Relaxed structures: SnSSe

One point defect at a time was put into a sheet of SnSSe: S vacancy; S-on-Sn antisite (next to 2 S and 4 Se); Se vacancy. The perfect cell has 36 atoms. Its lattice was held, and the atoms relaxed.

A neutral S vacancy in a sheet of SnSSe, 36-atom cell, relaxed in PBE:
35
Lattice="13.0902 0 0 -6.5451 11.3664 0 0 0 16.2435" pbc="T T F"
Se -1.221 2.13 6.245
Se 5.324 9.236 6.245
Se 5.446 5.649 6.538
Se -1.099 5.717 6.538
S 8.617 0 6.592
S 8.645 3.804 6.644
S 2.1 7.563 6.644
Se 5.278 1.877 6.651
Se -1.267 9.489 6.651
S 2.255 3.767 6.753
S -4.291 7.599 6.753
Sn 0.106 0 7.578
Sn 9.836 1.874 7.97
Sn 3.291 9.493 7.97
Sn -0.005 3.742 8.081
Sn 9.811 5.607 8.142
Sn 3.265 5.759 8.142
Sn 6.541 7.624 8.081
Sn 6.521 0 8.175
Sn 6.573 3.822 8.189
Sn 0.028 7.544 8.189
Sn 3.347 2.144 8.501
Sn -3.198 9.222 8.501
S 11.112 0 9.238
S 10.9 3.714 9.529
S 4.355 7.652 9.529
S 4.313 0 9.658
Se 1.074 1.887 9.733
Se 7.704 1.878 9.726
Se 1.158 9.489 9.726
Se 7.619 9.479 9.733
S 4.46 3.952 9.767
Se 1.108 5.642 9.768
Se 7.653 5.725 9.768
S -2.085 7.414 9.767

A neutral S-on-Sn antisite (next to 2 S and 4 Se) in a sheet of SnSSe, 36-atom cell, relaxed in PBE:
36
Lattice="13.0902 0 0 -6.5451 11.3664 0 0 0 16.2435" pbc="T T F"
Se -1.03 1.791 6.528
Se 5.437 1.889 6.498
Se -1.083 5.654 6.498
Se 5.463 5.712 6.498
Se -1.108 9.478 6.498
Se 5.515 9.575 6.528
S 2.052 0 6.719
S 8.725 0 6.685
S 2.175 3.784 6.681
S 8.732 3.775 6.679
S 2.187 7.591 6.679
S 8.72 7.582 6.681
S 0 0 8.122
Sn 6.545 0 8.122
Sn 3.239 1.876 8.121
Sn 9.851 1.876 8.122
Sn 0 3.743 8.122
Sn 6.545 3.793 8.122
Sn -3.273 5.683 8.122
Sn 3.273 5.683 8.122
Sn 0 7.574 8.122
Sn 6.545 7.624 8.122
Sn -3.306 9.49 8.121
Sn 3.306 9.49 8.122
S 11.039 0 9.525
S 4.365 0 9.559
S -2.175 3.784 9.562
S 4.358 3.775 9.564
S -2.187 7.591 9.564
S 4.37 7.582 9.562
Se 1.03 1.791 9.716
Se 7.653 1.889 9.746
Se 1.083 5.654 9.745
Se 7.628 5.712 9.745
Se 1.108 9.478 9.746
Se 7.575 9.575 9.716

A neutral Se vacancy in a sheet of SnSSe, 36-atom cell, relaxed in PBE:
35
Lattice="13.0902 0 0 -6.5451 11.3664 0 0 0 16.2435" pbc="T T F"
Se -1.083 5.692 6.416
Se 5.463 9.463 6.416
Se 11.981 1.894 6.461
Se 5.478 5.586 6.479
Se -1.067 9.569 6.479
S -4.344 7.601 6.616
S 2.201 7.555 6.616
S 8.657 0 6.67
S 2.207 0.085 6.688
S 2.207 3.704 6.688
S 8.657 3.789 6.67
Sn 9.799 1.894 8.089
Sn -0.054 3.805 8.094
Sn -3.236 5.725 8.078
Sn 3.281 5.662 8.076
Sn 0.025 7.545 8.074
Sn 6.57 7.611 8.074
Sn 3.309 9.43 8.078
Sn -3.264 9.493 8.076
Sn 6.491 11.35 8.094
Sn 6.668 3.986 8.318
Sn 0.123 11.169 8.318
Sn 3.01 1.894 8.363
S 4.387 0.058 9.546
S 4.387 3.731 9.546
S 10.877 3.81 9.543
S 4.402 7.54 9.526
S -2.143 7.615 9.526
S 4.332 11.346 9.543
Se 1.109 5.652 9.722
Se -5.436 9.503 9.722
Se 7.58 1.894 9.753
Se 7.72 5.813 9.838
Se 1.175 9.343 9.838
Se 0.884 1.894 9.858
